Relaxed structures: GaAl2N3

Films of GaAl2N3 with (010) faces were cut to different thicknesses. Each has the bulk's composition, and bare surfaces. Indices refer to the conventional cell of the ordered crystal (Cc). On the cubic axes of the simpler crystal in which Al and Ga aren't told apart, (010) is of the type {110}. The in-plane lattice was held at the bulk's, and all atoms relaxed.

GaAl2N3 (Cc), relaxed in HSE06:
{"group": "Cc", "cell": {"a": 5.399, "b": 9.352, "c": 5.4, "beta": 109.48}, "sites": [["Al", "4a", 0.0004, 0.417, 0.0001], ["Al", "4a", 0.5, 0.2487, 0.0001], ["Ga", "4a", 0.0001, 0.0845, 0.0001], ["N", "4a", 0.1165, 0.417, 0.3714], ["N", "4a", 0.1283, 0.2549, 0.8719], ["N", "4a", 0.1306, 0.0876, 0.3819]]}

The (010) surface of GaAl2N3 (Cc), 4.7 Å film, relaxed in HSE06:
12
Lattice="5.3997 0.0005 0 -1.8014 5.0903 0 0 0 16.1289" pbc="T T F"
N 0.073 1.902 6.519
N 1.829 4.386 6.519
Ga 5.271 0.091 6.674
Al 1.7 2.614 6.675
N 2.781 1.851 8.011
Al -0.859 2.515 8.064
N -0.82 4.396 8.117
Al 0.94 5.06 8.064
Al 5.301 0.07 9.454
Ga 1.67 2.636 9.455
N 0.03 1.841 9.61
N 1.872 4.448 9.61

The (010) surface of GaAl2N3 (Cc), 4.7 Å film, relaxed in PBEsol:
12
Lattice="5.4112 0 0 -1.8057 5.0995 0 0 0 16.1289" pbc="T T F"
N 0.067 1.909 6.505
N 1.827 4.399 6.504
Ga 5.278 0.093 6.68
Al 1.708 2.616 6.669
N 2.791 1.851 8.012
Al -0.856 2.516 8.064
N -0.817 4.4 8.117
Al 0.947 5.065 8.064
Ga 1.67 2.643 9.449
Al 5.317 0.066 9.46
N 0.025 1.849 9.624
N 1.87 4.458 9.624

The (010) surface of GaAl2N3 (Cc), 4.7 Å film, relaxed in r2SCAN:
12
Lattice="5.4035 0.0004 0 -1.8027 5.0939 0 0 0 16.1289" pbc="T T F"
N 0.072 1.905 6.519
N 1.828 4.39 6.519
Ga 5.273 0.092 6.675
Al 1.705 2.614 6.667
N 2.784 1.851 8.008
Al -0.86 2.517 8.064
N -0.819 4.398 8.121
Al 0.94 5.064 8.064
Al 5.308 0.067 9.462
Ga 1.67 2.639 9.454
N 0.028 1.843 9.61
N 1.872 4.452 9.61

The (010) surface of GaAl2N3 (Cc), 9.4 Å film, relaxed in HSE06:
24
Lattice="5.4 0.0006 0 -1.8014 5.09 0 0 0 20.8133" pbc="T T F"
N 0.058 1.909 6.529
N 1.817 4.398 6.542
Ga 5.256 0.102 6.719
Al 1.672 2.634 6.717
N 2.757 1.869 8.009
Al -0.883 2.536 8.011
Al 0.914 5.075 8.026
N -0.849 4.415 8.108
N -0.012 1.869 9.584
Ga 1.818 2.532 9.633
N 1.82 4.486 9.621
Al -1.78 5.073 9.649
N 2.688 1.869 11.229
Ga -0.882 2.532 11.18
N -0.88 4.486 11.192
Al 0.92 5.073 11.165
N 1.851 4.415 12.705
N 0.057 1.868 12.804
Al 1.816 2.536 12.802
Al -1.786 5.074 12.787
Ga 2.556 0.102 14.095
Al 4.372 2.634 14.097
N 2.758 1.909 14.284
N -0.883 4.398 14.271

The (010) surface of GaAl2N3 (Cc), 9.4 Å film, relaxed in PBEsol:
24
Lattice="5.4112 0 0 -1.8057 5.0995 0 0 0 20.8133" pbc="T T F"
N 0.051 1.915 6.513
N 1.816 4.412 6.524
Ga 5.264 0.104 6.718
Al 1.678 2.637 6.709
N 2.764 1.87 8.009
Al -0.884 2.54 8.007
Al 0.918 5.082 8.021
N -0.849 4.422 8.104
N -0.011 1.873 9.585
Ga 1.822 2.536 9.631
N 1.824 4.492 9.619
Al -1.784 5.081 9.647
N 2.695 1.873 11.228
Ga -0.884 2.536 11.182
N -0.881 4.492 11.194
Al 0.922 5.081 11.166
N 1.857 4.422 12.709
N 0.059 1.87 12.804
Al 1.822 2.54 12.806
Al -1.787 5.082 12.792
Ga 2.559 0.104 14.095
Al 4.383 2.637 14.105
N 2.757 1.915 14.3
N -0.89 4.412 14.29

The (010) surface of GaAl2N3 (Cc), 9.4 Å film, relaxed in r2SCAN:
24
Lattice="5.4038 0.0005 0 -1.8027 5.0937 0 0 0 20.8133" pbc="T T F"
N 0.058 1.911 6.528
N 1.818 4.402 6.54
Ga 5.261 0.102 6.715
Al 1.677 2.633 6.708
N 2.759 1.87 8.007
Al -0.885 2.538 8.009
Al 0.915 5.079 8.024
N -0.848 4.418 8.109
N -0.013 1.87 9.584
Ga 1.818 2.535 9.633
N 1.821 4.491 9.62
Al -1.783 5.076 9.648
N 2.689 1.87 11.23
Ga -0.884 2.535 11.181
N -0.881 4.49 11.193
Al 0.919 5.077 11.165
N 1.853 4.418 12.704
N 0.057 1.87 12.806
Al 1.817 2.539 12.804
Al -1.787 5.079 12.79
Ga 2.559 0.101 14.098
Al 4.379 2.633 14.105
N 2.76 1.911 14.285
N -0.884 4.401 14.273

The (010) surface of GaAl2N3 (Cc), 14.1 Å film, relaxed in HSE06:
36
Lattice="5.4 0.0006 0 -1.8014 5.09 0 0 0 25.4977" pbc="T T F"
N 0.051 1.914 6.533
N 1.811 4.403 6.547
Ga 5.25 0.107 6.721
Al 1.665 2.638 6.72
N 2.75 1.874 8.014
Al -0.889 2.54 8.016
Al 0.908 5.079 8.032
N -0.855 4.419 8.111
N -0.02 1.874 9.589
Ga 1.809 2.538 9.634
N 1.812 4.492 9.628
Al -1.788 5.078 9.647
N 2.686 1.871 11.23
Ga -0.885 2.534 11.198
N -0.883 4.487 11.19
Al 0.914 5.078 11.181
N 1.835 4.428 12.701
Al -1.79 5.081 12.738
N 0.035 1.883 12.797
Al 1.811 2.537 12.76
N 2.718 1.942 14.308
Al -0.886 2.533 14.316
N -0.914 4.416 14.268
Ga 0.914 5.079 14.299
N 0.013 1.947 15.87
Al 1.812 2.534 15.851
N 1.78 4.419 15.909
Ga -1.792 5.083 15.864
N 2.746 1.874 17.387
Al -0.891 2.534 17.465
N -0.851 4.418 17.484
Al 0.91 5.085 17.481
Al 5.266 0.094 18.777
Ga 1.649 2.652 18.776
N 0.011 1.858 18.95
N 1.851 4.459 18.965

The (010) surface of GaAl2N3 (Cc), 14.1 Å film, relaxed in PBEsol:
36
Lattice="5.4112 0 0 -1.8057 5.0995 0 0 0 25.4977" pbc="T T F"
N 0.044 1.92 6.512
N 1.809 4.417 6.524
Ga 5.258 0.109 6.717
Al 1.671 2.641 6.708
N 2.757 1.876 8.01
Al -0.89 2.544 8.008
Al 0.912 5.087 8.023
N -0.855 4.427 8.103
N -0.018 1.878 9.585
Ga 1.812 2.543 9.627
N 1.816 4.498 9.622
Al -1.792 5.086 9.642
N 2.693 1.875 11.224
Ga -0.887 2.538 11.195
N -0.884 4.493 11.188
Al 0.916 5.086 11.179
N 1.838 4.437 12.702
Al -1.794 5.091 12.739
N 0.035 1.887 12.795
Al 1.814 2.541 12.759
N 2.724 1.943 14.309
Al -0.887 2.536 14.319
N -0.915 4.425 14.274
Ga 0.916 5.088 14.302
N 0.013 1.948 15.876
Al 1.817 2.537 15.856
N 1.784 4.428 15.913
Ga -1.796 5.093 15.871
N 2.753 1.877 17.395
Al -0.891 2.537 17.475
N -0.851 4.425 17.488
Al 0.913 5.094 17.489
Al 5.279 0.092 18.79
Ga 1.649 2.658 18.781
N 0.006 1.867 18.973
N 1.847 4.47 18.986

The (010) surface of GaAl2N3 (Cc), 14.1 Å film, relaxed in r2SCAN:
36
Lattice="5.4038 0.0005 0 -1.8027 5.0937 0 0 0 25.4977" pbc="T T F"
N 0.051 1.915 6.529
N 1.812 4.406 6.543
Ga 5.255 0.106 6.716
Al 1.671 2.637 6.71
N 2.752 1.875 8.011
Al -0.891 2.542 8.013
Al 0.909 5.083 8.028
N -0.854 4.422 8.11
N -0.02 1.875 9.586
Ga 1.809 2.541 9.631
N 1.813 4.497 9.626
Al -1.79 5.082 9.645
N 2.688 1.872 11.229
Ga -0.886 2.536 11.197
N -0.884 4.491 11.189
Al 0.914 5.081 11.18
N 1.836 4.431 12.7
Al -1.792 5.086 12.738
N 0.035 1.884 12.798
Al 1.811 2.539 12.759
N 2.719 1.945 14.308
Al -0.887 2.534 14.317
N -0.916 4.419 14.269
Ga 0.914 5.083 14.301
N 0.012 1.949 15.872
Al 1.813 2.535 15.853
N 1.78 4.422 15.912
Ga -1.794 5.088 15.866
N 2.749 1.875 17.387
Al -0.892 2.536 17.47
N -0.851 4.421 17.487
Al 0.91 5.089 17.485
Al 5.274 0.091 18.788
Ga 1.651 2.653 18.781
N 0.011 1.859 18.954
N 1.852 4.462 18.968
